Computed properties of MgZn5SiO8 (Immm)

MgZn5SiO8 was modelled from Cd6SnO8 (Fm-3m) by replacing 83.3% of the Cd by Zn in an ordered pattern, then replacing Sn by Si, then replacing Cd by Mg.

Structure relaxed by r2SCAN in the program VASP. Also run on that structure: the hybrid HSE06 (VASP). Relaxed separately: PBEsol (VASP).

Computing times, on virtual CPUs of a shared Intel Xeon server
Method | k-points | One run
r2SCAN (VASP) | 7×7×7 | 5.1 min on 12 CPUs
PBEsol (VASP) | 7×7×7 | 4.6 min on 2 CPUs
TM (VASP) | 7×7×7 | 7.3 min on 8 CPUs
r2SCAN+D3(BJ) (VASP) | 7×7×7 | 9.3 min on 8 CPUs
HSE06 (VASP) | 4×4×4 | 41 min on 16 CPUs
HSE06+BSE (VASP) | 5×5×5 | 26 min on 16 CPUs
One run is the wall time to compute the 15-atom cell from scratch, at fixed geometry with those k-points, plus any analysis of its bands, orbitals and charges, which differs between methods. The time of a method with +BSE in its name includes its semilocal bands and screening, but not the run whose gap it borrows.

Optical values are for the mean permittivity over polarisations, from direct transitions, broadened by 0.1 eV or more, and lack excitons, local fields and phonons. They have a k-mesh of their own (10×10×10), which can leave them a few per cent off. For HSE06 they come from the transitions of r2SCAN, all moved by the difference between the direct gaps, which can jump by a few tenths of an eV where that gap changes its k-point or its bands. The onset of absorption is not the band gap. In tests on known crystals, it was typically 23% too low in PBEsol and 8% too low in r2SCAN, but 9% too high with the hybrid HSE06. In tests on transparent crystals, the index at 589 nm was typically 11% too high in PBEsol and 6% too high in r2SCAN, and 3 or 4% off with the hybrid HSE06.

The crystal is orthorhombic (Immm). Its primitive cell in fractional coordinates:
a, b, c = 5.966, 5.956, 5.956 Å; α, β, γ = 59.85°, 59.95°, 59.95°
O 0.2473 0.2527 0.2527
O 0.7527 0.7473 0.7473
O 0.785 0.215 0.215
O 0.215 0.785 0.785
O 0.214 0.7823 0.2177
O 0.786 0.2177 0.7823
O 0.214 0.2177 0.7823
O 0.786 0.7823 0.2177
Zn 0.5 0 0
Zn 0.5 0 0.5
Zn 0 0.5 0
Zn 0.5 0.5 0
Zn 0 0 0.5
Mg 0 0.5 0.5
Si 0 0 0

Band gap (eV): r2SCAN gives 2.34, HSE06 gives 3.54, PBEsol gives 1.61
Formation energy (eV/atom): r2SCAN gives −2.032, PBEsol gives −1.871
Volume per atom (Å³): r2SCAN gives 9.96, PBEsol gives 9.98
Onset of strong absorption (10 per μm), in eV: r2SCAN gives 4.47, HSE06 gives 5.45, PBEsol gives 3.79
Reflectance at 589 nm (%): r2SCAN gives 10.6, HSE06 gives 9.1, PBEsol gives 13.3
Refractive index at 589 nm: r2SCAN gives 1.96, HSE06 gives 1.87, PBEsol gives 2.15

In r2SCAN the gap is direct; the valence edge is mainly O p; the conduction edge is mainly Zn s and O s. Excitons were added by the Bethe-Salpeter equation (HSE06+BSE, in VASP), on r2SCAN bands moved rigidly to the gap of HSE06. The equation's k-mesh and limited bands can put its refractive index 5% off, or 10% near the absorption edge. HSE06's gap is often 1 to 3 eV too narrow in a wide-gap crystal, and about 1 eV in a thin film, which puts the excitons too low by as much, and an index up to 15% too high. In HSE06+BSE, the mean refractive index at 589 nm is 1.99.

At 0 K, the machine-learned potential SevenNet-0 finds no imaginary vibration at the zone centre.